Relaxed structures: ZrAl3

One point defect at a time was put into ZrAl3: Al vacancy (site 1 of 3); Zr-on-Al antisite (site 3 of 3); H interstitial. The perfect cell has 32 atoms. Its lattice was held, and the atoms relaxed.

A neutral Al vacancy (site 1 of 3) in ZrAl3 (C2/m), 32-atom cell, relaxed in r2SCAN (VASP):
{"group": "P-1", "cell": {"a": 7.995, "b": 7.995, "c": 9.063, "alpha": 102.74, "beta": 102.74, "gamma": 90.0}, "sites": [["Al", "1a", 0, 0, 0], ["Al", "1c", 0, 0.5, 0], ["Al", "1e", 0.5, 0.5, 0], ["Al", "2i", 0.0626, 0.812, 0.25], ["Al", "2i", 0.063, 0.3131, 0.2505], ["Al", "2i", 0.1248, 0.6254, 0.4997], ["Al", "2i", 0.1252, 0.1245, 0.5008], ["Al", "2i", 0.2539, 0.7541, 0.9997], ["Al", "2i", 0.2542, 0.2456, 0.9998], ["Al", "2i", 0.3745, 0.8758, 0.5001], ["Al", "2i", 0.3748, 0.3746, 0.5004], ["Al", "2i", 0.4375, 0.185, 0.7505], ["Al", "2i", 0.4376, 0.69, 0.7495], ["Zr", "2i", 0.188, 0.9401, 0.761], ["Zr", "2i", 0.1923, 0.4415, 0.7642], ["Zr", "2i", 0.3075, 0.0594, 0.2383], ["Zr", "2i", 0.31, 0.5586, 0.235]]}

A neutral Al vacancy (site 1 of 3) in ZrAl3 (C2/m), 32-atom cell, relaxed in PBEsol (VASP) (doubtful: it relaxed to a cell whose proportions differ from the given one's by over 8%):
{"group": "P-1", "cell": {"a": 7.972, "b": 7.972, "c": 9.045, "alpha": 102.73, "beta": 102.73, "gamma": 90.0}, "sites": [["Al", "1a", 0, 0, 0], ["Al", "1c", 0, 0.5, 0], ["Al", "1e", 0.5, 0.5, 0], ["Al", "2i", 0.0624, 0.8115, 0.2493], ["Al", "2i", 0.0628, 0.3132, 0.2499], ["Al", "2i", 0.1249, 0.6253, 0.4998], ["Al", "2i", 0.1252, 0.1245, 0.5007], ["Al", "2i", 0.2557, 0.7552, 0.9997], ["Al", "2i", 0.256, 0.2445, 0.9999], ["Al", "2i", 0.3747, 0.8757, 0.5001], ["Al", "2i", 0.375, 0.3748, 0.5006], ["Al", "2i", 0.4379, 0.1846, 0.752], ["Al", "2i", 0.4379, 0.6912, 0.751], ["Zr", "2i", 0.1875, 0.94, 0.7606], ["Zr", "2i", 0.1925, 0.4415, 0.7644], ["Zr", "2i", 0.3072, 0.0595, 0.2387], ["Zr", "2i", 0.3101, 0.5585, 0.2348]]}

A neutral Zr-on-Al antisite (site 3 of 3) in ZrAl3 (C2/m), 32-atom cell, relaxed in r2SCAN (VASP):
32
Lattice="-7.9953 0 0 0 7.9953 0 1.9988 1.9988 -8.611" pbc="T T T"
Al -1.976 4.006 -8.574
Al 1.978 4.001 -8.584
Al -3.989 6.019 -8.574
Al -3.995 9.973 -8.584
Zr -5.996 2 -6.587
Zr -1.999 2 -6.55
Zr -5.995 5.996 -6.55
Zr -2 5.995 -6.496
Al 0.005 8.001 -6.474
Al -4.006 3.99 -6.409
Al 0.006 3.992 -6.447
Al -4.003 8.002 -6.447
Al -4.024 1.997 -4.309
Al 0.026 1.998 -4.315
Al -1.995 3.918 -4.316
Al -5.999 3.971 -4.309
Al -4.077 6.001 -4.316
Al 0.076 5.998 -4.321
Al -5.997 8.021 -4.315
Al -1.997 8.072 -4.321
Zr -2 5.996 -2.341
Al -5.996 1.999 -2.099
Al -1.999 2 -2.13
Al -5.995 5.996 -2.13
Zr -4.061 3.934 -2.05
Zr 0.063 3.936 -2.045
Zr -4.06 8.059 -2.045
Zr 0.062 8.057 -2.041
Al -2.006 4.033 -0.019
Al -3.962 5.989 -0.019
Al -0.035 5.992 -0.028
Al -2.003 7.96 -0.028

A neutral Zr-on-Al antisite (site 3 of 3) in ZrAl3 (C2/m), 32-atom cell, relaxed in PBEsol (VASP) (doubtful: it relaxed to a cell whose proportions differ from the given one's by over 8%):
32
Lattice="-7.9724 0 0 0 7.9724 0 1.9931 1.9931 -8.5945" pbc="T T T"
Al -1.972 3.994 -8.559
Al 1.974 3.99 -8.569
Al -3.979 6 -8.559
Al -3.983 9.946 -8.569
Zr -5.979 1.994 -6.572
Zr -1.993 1.994 -6.535
Zr -5.978 5.979 -6.535
Zr -1.994 5.979 -6.487
Al 0.005 7.977 -6.459
Al -3.993 3.979 -6.406
Al 0.006 3.981 -6.439
Al -3.992 7.978 -6.439
Al -4.011 1.991 -4.299
Al 0.025 1.993 -4.305
Al -1.99 3.913 -4.306
Al -5.981 3.961 -4.299
Al -4.06 5.983 -4.306
Al 0.071 5.98 -4.311
Al -5.979 7.997 -4.305
Al -1.992 8.043 -4.311
Zr -1.994 5.979 -2.333
Al -5.979 1.993 -2.092
Al -1.994 1.994 -2.123
Al -5.978 5.979 -2.123
Zr -4.046 3.926 -2.046
Zr 0.059 3.928 -2.043
Zr -4.044 8.032 -2.043
Zr 0.058 8.03 -2.038
Al -2 4.022 -0.02
Al -3.951 5.972 -0.02
Al -0.035 5.975 -0.029
Al -1.997 7.938 -0.029

A neutral H interstitial in ZrAl3 (C2/m), 32-atom cell, relaxed in r2SCAN (VASP):
33
Lattice="-7.9953 0 0 0 7.9953 0 1.9988 1.9988 -8.611" pbc="T T T"
Al -4 1.999 -8.61
Al -3.999 5.996 -8.607
Al -1.999 7.993 -8.61
Al 1.998 7.994 -8.607
Zr -5.996 2 -6.552
Zr -1.998 2 -6.557
Zr -1.998 5.997 -6.552
Al -3.998 3.998 -6.494
Al 0.001 3.998 -6.529
Zr -5.995 5.997 -6.546
Al -3.998 7.995 -6.463
Al 0 7.995 -6.494
Al -0.002 1.937 -4.331
Al -3.998 1.981 -4.304
Al -5.932 3.996 -4.331
Al -2.061 3.996 -4.331
Al -3.999 6.016 -4.303
Al -0.002 6.061 -4.331
Al -5.977 7.994 -4.303
Al -2.017 7.995 -4.304
H 0.006 4.004 -4.008
Al -5.994 1.995 -2.16
Al -2.003 1.995 -2.16
Al -5.994 5.999 -2.161
Al -2.002 5.999 -2.16
Zr -3.999 3.997 -2.056
Zr -0.001 3.997 -2.063
Zr -0.001 7.994 -2.056
Zr -3.999 7.994 -2.045
Al -7.992 2 0
Al -4.002 2.001 -0.002
Al -1.998 4.001 0
Al -1.997 7.991 -0.002

A neutral H interstitial in ZrAl3 (C2/m), 32-atom cell, relaxed in PBEsol (VASP) (doubtful: it relaxed to a cell whose proportions differ from the given one's by over 8%):
33
Lattice="-7.9724 0 0 0 7.9724 0 1.9931 1.9931 -8.5945" pbc="T T T"
Al -3.987 5.98 -8.592
Al -5.979 7.971 -8.592
Zr -5.978 1.994 -6.538
Zr -1.992 1.994 -6.543
Al -3.986 3.987 -6.488
Al 0.001 3.987 -6.504
Zr -5.978 5.981 -6.532
Zr -1.992 5.981 -6.538
Al -3.986 7.973 -6.458
Al 0.001 7.972 -6.488
Al -0.001 1.926 -4.323
Al -3.987 1.974 -4.297
Al -5.911 3.985 -4.322
Al -2.06 3.985 -4.323
Al -3.987 6 -4.295
Al -0.001 6.048 -4.322
Al -5.958 7.972 -4.295
Al -2.012 7.972 -4.297
H -0.001 3.985 -4.003
Al -5.977 1.99 -2.151
Al -1.997 1.99 -2.152
Al -5.977 5.982 -2.152
Al -1.996 5.982 -2.151
Zr -3.987 3.985 -2.054
Zr -0.001 3.985 -2.06
Zr -0.001 7.971 -2.054
Zr -3.987 7.972 -2.043
Al -5.981 0 0
Al -7.97 1.994 0.001
Al -3.988 1.995 -0.001
Al -1.992 3.989 0.001
Al -3.986 5.977 0
Al -1.991 7.97 -0.001
